Orthorhombic Ta4CoNi from first principles

Ta4CoNi was built from Ta2Ni (I4/mcm) by making a 2 + 2 superlattice of Ni and Co (110) planes.

How was it computed?
VASP relaxed the cell in r2SCAN, with PBE PAW potentials (Co, Ni, Ta_pv), a 450 eV cutoff, Gaussian smearing of 0.1 eV. A copy was also relaxed with PBEsol (VASP).

Computing times, on virtual CPUs of a shared AMD EPYC server
Method | k-points | One run
r2SCAN (VASP) | 7×7×2 | 8.8 min on 16 CPUs
PBEsol (VASP) | 7×7×2 | 3.2 min on 16 CPUs
One run is the wall time to compute the 24-atom cell from scratch, at fixed geometry with those k-points, plus any analysis of its bands, orbitals and charges, which differs between methods.

The properties listed below are for a state with no moment on Co or Ni. Optical values are for the mean permittivity over polarisations, from direct transitions, broadened by 0.1 eV or more, and lack excitons, local fields and phonons. They have a k-mesh of their own (10×10×4), which can leave them a few per cent off. Free electrons have Gaussian fillings of 0.2 eV here, and an assumed damping of 0.1 eV. In tests on known metals, the reflectance of orange or red light was typically 5 points off, but up to 30 in coloured ones such as copper and gold. In tests on known crystals, the index and extinction at 193 nm were typically 0.1 off, and at times 0.6. The density of states is a broadened average over interpolated bands, and can be 20% or more from the value at the Fermi level itself.

Where are the atoms?
data_Ta4CoNi
_symmetry_space_group_name_H-M 'Cmmm'
_symmetry_Int_Tables_number 65
_cell_length_a 4.903
_cell_length_b 8.699
_cell_length_c 17.339
_cell_angle_alpha 90
_cell_angle_beta 90
_cell_angle_gamma 90
loop_
_atom_site_label
_atom_site_fract_x
_atom_site_fract_y
_atom_site_fract_z
Co1 0.25 0.25 0.124
Ni1 0.25 0.25 0.3739
Ta1 0 0 0.0801
Ta2 0 0 0.4199
Ta3 0 0.5 0.3282
Ta4 0 0.5 0.168
Ta5 0 0.3395 0
Ta6 0 0.341 0.5
Ta7 0 0.1602 0.247

What does the calculation predict?
Formation energy (eV/atom): r2SCAN gives −0.210, PBEsol gives −0.255
Volume per atom (Å³): r2SCAN gives 15.41, PBEsol gives 15.13
Reflectance at 589 nm (%): r2SCAN gives 58.1, PBEsol gives 60.6
Refractive index at 589 nm: r2SCAN gives 3.41, PBEsol gives 3.47
Extinction coefficient at 193 nm: r2SCAN gives 2.53, PBEsol gives 2.60
Density of states within 0.4 eV of E_F (states/eV per atom): r2SCAN gives 0.86, PBEsol gives 0.91

It has no band gap in r2SCAN.